Relaxed structures: VNiGa2

In VNiGa2, every Ni atom was replaced by Pd, Pt or Au. Each began in the structure of VNiGa2, and the atoms and the lattice relaxed within its symmetry.

VNiGa2 (P4/mmm), relaxed in PBEsol (our DFT code):
{"group": "P4/mmm", "cell": {"a": 2.707, "c": 6.921}, "sites": [["Ga", "2h", 0.5, 0.5, 0.2709], ["Ni", "1b", 0, 0, 0.5], ["V", "1a", 0, 0, 0]]}

VNiGa2 (P4/mmm), relaxed in LDA (VASP):
{"group": "P4/mmm", "cell": {"a": 2.684, "c": 6.832}, "sites": [["Ga", "2h", 0.5, 0.5, 0.2712], ["Ni", "1b", 0, 0, 0.5], ["V", "1a", 0, 0, 0]]}

VNiGa2 (P4/mmm), relaxed in r2SCAN-L (VASP):
{"group": "P4/mmm", "cell": {"a": 2.721, "c": 6.981}, "sites": [["Ga", "2h", 0.5, 0.5, 0.2708], ["Ni", "1b", 0, 0, 0.5], ["V", "1a", 0, 0, 0]]}

VNiGa2 (P4/mmm), relaxed in HSE06 (our DFT code):
{"group": "P4/mmm", "cell": {"a": 2.714, "c": 6.967}, "sites": [["Ga", "2h", 0.5, 0.5, 0.2724], ["Ni", "1b", 0, 0, 0.5], ["V", "1a", 0, 0, 0]]}

VPdGa2 (P4/mmm), relaxed in PBEsol (our DFT code):
{"group": "P4/mmm", "cell": {"a": 2.763, "c": 7.305}, "sites": [["Ga", "2h", 0.5, 0.5, 0.252], ["Pd", "1b", 0, 0, 0.5], ["V", "1a", 0, 0, 0]]}

VPdGa2 (P4/mmm), relaxed in LDA (VASP):
{"group": "P4/mmm", "cell": {"a": 2.735, "c": 7.257}, "sites": [["Ga", "2h", 0.5, 0.5, 0.2514], ["Pd", "1b", 0, 0, 0.5], ["V", "1a", 0, 0, 0]]}

VPdGa2 (P4/mmm), relaxed in r2SCAN-L (VASP):
{"group": "P4/mmm", "cell": {"a": 2.776, "c": 7.422}, "sites": [["Ga", "2h", 0.5, 0.5, 0.2506], ["Pd", "1b", 0, 0, 0.5], ["V", "1a", 0, 0, 0]]}

VPdGa2 (P4/mmm), relaxed in HSE06 (our DFT code):
{"group": "P4/mmm", "cell": {"a": 2.77, "c": 7.372}, "sites": [["Ga", "2h", 0.5, 0.5, 0.2526], ["Pd", "1b", 0, 0, 0.5], ["V", "1a", 0, 0, 0]]}

VPtGa2 (P4/mmm), unstable to distortion according to a learned potential, relaxed in PBEsol (our DFT code):
{"group": "P4/mmm", "cell": {"a": 2.746, "c": 7.504}, "sites": [["Ga", "2h", 0.5, 0.5, 0.2488], ["Pt", "1b", 0, 0, 0.5], ["V", "1a", 0, 0, 0]]}

VPtGa2 (P4/mmm), unstable to distortion according to a learned potential, relaxed in LDA (VASP):
{"group": "P4/mmm", "cell": {"a": 2.725, "c": 7.448}, "sites": [["Ga", "2h", 0.5, 0.5, 0.2477], ["Pt", "1b", 0, 0, 0.5], ["V", "1a", 0, 0, 0]]}

VPtGa2 (P4/mmm), unstable to distortion according to a learned potential, relaxed in r2SCAN-L (VASP):
{"group": "P4/mmm", "cell": {"a": 2.771, "c": 7.562}, "sites": [["Ga", "2h", 0.5, 0.5, 0.2482], ["Pt", "1b", 0, 0, 0.5], ["V", "1a", 0, 0, 0]]}

VPtGa2 (P4/mmm), unstable to distortion according to a learned potential, relaxed in HSE06 (our DFT code):
{"group": "P4/mmm", "cell": {"a": 2.74, "c": 7.626}, "sites": [["Ga", "2h", 0.5, 0.5, 0.2499], ["Pt", "1b", 0, 0, 0.5], ["V", "1a", 0, 0, 0]]}

VAuGa2 (P4/mmm), unstable to distortion according to a learned potential, relaxed in PBEsol (our DFT code):
{"group": "P4/mmm", "cell": {"a": 2.732, "c": 8.011}, "sites": [["Au", "1b", 0, 0, 0.5], ["Ga", "2h", 0.5, 0.5, 0.2286], ["V", "1a", 0, 0, 0]]}

VAuGa2 (P4/mmm), unstable to distortion according to a learned potential, relaxed in LDA (VASP):
{"group": "P4/mmm", "cell": {"a": 2.709, "c": 7.939}, "sites": [["Au", "1b", 0, 0, 0.5], ["Ga", "2h", 0.5, 0.5, 0.228], ["V", "1a", 0, 0, 0]]}

VAuGa2 (P4/mmm), unstable to distortion according to a learned potential, relaxed in r2SCAN-L (VASP):
{"group": "P4/mmm", "cell": {"a": 2.751, "c": 8.179}, "sites": [["Au", "1b", 0, 0, 0.5], ["Ga", "2h", 0.5, 0.5, 0.2251], ["V", "1a", 0, 0, 0]]}

VAuGa2 (P4/mmm), unstable to distortion according to a learned potential, relaxed in HSE06 (our DFT code):
{"group": "P4/mmm", "cell": {"a": 2.73, "c": 8.153}, "sites": [["Au", "1b", 0, 0, 0.5], ["Ga", "2h", 0.5, 0.5, 0.2285], ["V", "1a", 0, 0, 0]]}

VPdGa2 (P4/mmm), held on the lattice of VNiGa2, relaxed in r2SCAN (our DFT code):
{"group": "P4/mmm", "cell": {"a": 2.719, "c": 6.939}, "sites": [["Ga", "2h", 0.5, 0.5, 0.2515], ["Pd", "1b", 0, 0, 0.5], ["V", "1a", 0, 0, 0]]}

VPdGa2 (P4/mmm), held on the lattice of VNiGa2, relaxed in PBEsol (our DFT code):
{"group": "P4/mmm", "cell": {"a": 2.707, "c": 6.921}, "sites": [["Ga", "2h", 0.5, 0.5, 0.2509], ["Pd", "1b", 0, 0, 0.5], ["V", "1a", 0, 0, 0]]}

VPdGa2 (P4/mmm), held on the lattice of VNiGa2, relaxed in LDA (VASP):
{"group": "P4/mmm", "cell": {"a": 2.684, "c": 6.833}, "sites": [["Ga", "2h", 0.5, 0.5, 0.2501], ["Pd", "1b", 0, 0, 0.5], ["V", "1a", 0, 0, 0]]}

VPdGa2 (P4/mmm), held on the lattice of VNiGa2, relaxed in r2SCAN-L (VASP):
{"group": "P4/mmm", "cell": {"a": 2.721, "c": 6.981}, "sites": [["Ga", "2h", 0.5, 0.5, 0.2502], ["Pd", "1b", 0, 0, 0.5], ["V", "1a", 0, 0, 0]]}

VPdGa2 (P4/mmm), held on the lattice of VNiGa2, relaxed in HSE06 (our DFT code):
{"group": "P4/mmm", "cell": {"a": 2.714, "c": 6.967}, "sites": [["Ga", "2h", 0.5, 0.5, 0.252], ["Pd", "1b", 0, 0, 0.5], ["V", "1a", 0, 0, 0]]}
